Cu2ZnGeS4 (Aem2)

Cu2ZnGeS4 was built from Cu2ZnGeS4 (I-42m) by rearranging the Cu and Zn atoms into a pattern of space group Aem2.

How was it computed?
The geometry is from HSE06 (VASP, 500 eV cutoff) under symmetry constraints. Values from r2SCAN (VASP) follow a separate relaxation.

Computing times, on virtual CPUs of a shared Intel Xeon server
Method | k-points | One run
HSE06 (VASP) | 2×2×2 | 5.3 min on 16 CPUs
r2SCAN (VASP) | 4×4×3 | 3.5 min on 8 CPUs
M08-HX (VASP) | 2×2×2 | 4.7 min on 16 CPUs
One run is the wall time to compute the 16-atom cell from scratch, at fixed geometry with those k-points, plus any analysis of its bands, orbitals and charges, which differs between methods. Semilocal runs correct the energies, forces and stresses of HSE06 (VASP) for a coarse k-mesh, and a single run's time leaves them out.

The formation energy's elemental references include the S8 molecule. The HSE06 k-mesh is coarse, which can put its gap about 0.1 eV off.

Where are the atoms?
The crystal is orthorhombic (Aem2). Its primitive cell in extended XYZ format, in Å:
16
Lattice="2.677 2.677 -5.2751 2.677 2.677 5.2751 5.3526 -5.3526 0" pbc="T T T"
S 3.963 1.391 -1.3
S 6.658 -1.304 4.003
S 1.403 1.359 1.289
S 6.712 1.403 1.289
S 6.725 -1.371 -1.272
S 4.067 1.287 3.975
S 3.995 3.951 1.289
S 3.951 -1.358 1.289
Cu 5.354 2.677 -2.598
Cu 2.677 0 -2.598
Cu 2.716 2.638 -5.274
Cu 5.314 0.04 0.001
Zn 8.03 0.001 2.591
Zn 5.353 -2.676 2.591
Ge 2.711 2.643 0.001
Ge 5.319 0.035 -5.274

What does the calculation predict?
Method | Band gap (eV) | Formation energy (eV/atom) | Volume per atom (Å³)
HSE06 | 1.76 | −0.567 | 18.90
r2SCAN | 0.74 | −0.568 | 18.55

In HSE06 the gap is nearly direct in this ordered cell; the valence edge is mainly Cu d and S p. M08-HX typically makes a semiconductor's gap 2.1 eV too wide. The hybrid M08-HX in the program VASP disagrees on the band gap, giving 4.75 eV.

What has been measured?
A sample of this composition has been made, with a cell that fits I-4 (Bodnar et al., 2022).

What is known of its stability?
At 0 K, the machine-learned potential PET-MAD-S 1.6 finds no imaginary vibration in a supercell of 64 atoms. In HSE06 another ordering, of space group Fmm2, lies 3 meV/atom lower.